Crystal record: VMn3Ge2C2 (P3m1)

This crystal was modelled from VMn3Ga2C2 (P3m1) by replacing Ga by Ge.

The geometry is from r2SCAN (our DFT code, 500 eV cutoff) under symmetry constraints. Single-point runs followed with LDA (VASP). Values from PBEsol (our DFT code) and the machine-learned potential PET-OMat-S follow a separate relaxation.

Computing times, on virtual CPUs of a shared AMD EPYC server
Method | k-points | One run
r2SCAN (our DFT code) | 15×15×3 | 2.9 min on 1 CPU
PBEsol (our DFT code) | 15×15×3 | 1.7 min on 1 CPU
LDA (VASP) | 15×15×3 | not given
r2SCAN (our DFT code, second run) | 15×15×3 | 2.4 min on 1 CPU
PET-OMat-S | n/a | under 1 s on 1 CPU
PBEsol+DMFT (w2dynamics) | 16×16×4 | not given
One run is the wall time to compute the 8-atom cell from scratch, at fixed geometry with those k-points, plus any analysis of its bands, orbitals and charges, which differs between methods. DMFT's k-points and times are for primitive cells, which can have fewer atoms, and one run covers its bands and all the iterations of its loop.

r2SCAN tends to overstate a metal's moments. The formation energy's elemental references include diamond-cubic C and antiferromagnetic fcc Mn. The density of states is a broadened average over interpolated bands, and can be 20% or more from the value at the Fermi level itself. The spins were started parallel, and another order may lie lower.

The crystal is trigonal (P3m1). Its primitive cell in extended XYZ format, in Å:
8
Lattice="2.9806 0 0 -1.4903 2.5813 0 0 0 11.7756" pbc="T T T"
C 1.49 0.86 4.926
C 1.49 0.86 10.754
V 0 0 0.037
Mn 0 0 3.91
Mn 0 1.721 5.948
Mn 0 1.721 9.716
Ge 0 0 7.828
Ge 0 1.721 1.999

Property | r2SCAN | PBEsol | PET-OMat-S | LDA
Formation energy (eV/atom) | −0.210 | −0.266 | −0.217 | n/a
Spin moment per atom (μB) | 0.79 | 0.66 | n/a | 0.62
Volume per atom (Å³) | 11.32 | 10.91 | 11.36 | n/a
Bulk modulus (GPa) | n/a | 193 | 164 | n/a
Density of states at E_F (states/eV per atom) | 0.31 | 0.61 | n/a | 0.71
Shear modulus (GPa) | n/a | 99 | 73 | n/a
Debye temperature from elasticity (K) | n/a | 549 | 478 | n/a
Highest phonon at Γ (cm⁻¹) | 634 | 680 | 636 | n/a

It has no band gap in r2SCAN. The hybrid HSE06 in our DFT code has no result, as its electronic state failed the program's own checks. Dynamical mean-field theory (PBEsol+DMFT in w2dynamics; U = 6 eV and J = 0.76 eV on Mn d; U = 4.9 eV and J = 0.64 eV on V d) describes the paramagnet at 600 K. Such results depend on U and J. The paramagnet is a bad metal, in which d electrons of Mn scatter too strongly to form quasiparticles, so it has no mass enhancement. It has unscreened d moments of up to 1.7 μB.

At 0 K, r2SCAN finds no imaginary vibration at the zone centre.